Relaxed structures: Ta3N5

In Ta3N5, a fraction x of the Ta atoms was replaced by Nb. Every composition used one cell of 16 atoms with 6 of these sites, and the atoms and the lattice relaxed.

Nb3N5 (Cmcm), relaxed in PBEsol (Quantum ESPRESSO):
{"group": "Cmcm", "cell": {"a": 3.866, "b": 10.23, "c": 10.229}, "sites": [["N", "4c", 0, 0.235, 0.75], ["N", "8f", 0, 0.0468, 0.1205], ["N", "8f", 0, 0.309, 0.0737], ["Nb", "4c", 0, 0.2031, 0.25], ["Nb", "8f", 0, 0.1318, 0.5588]]}
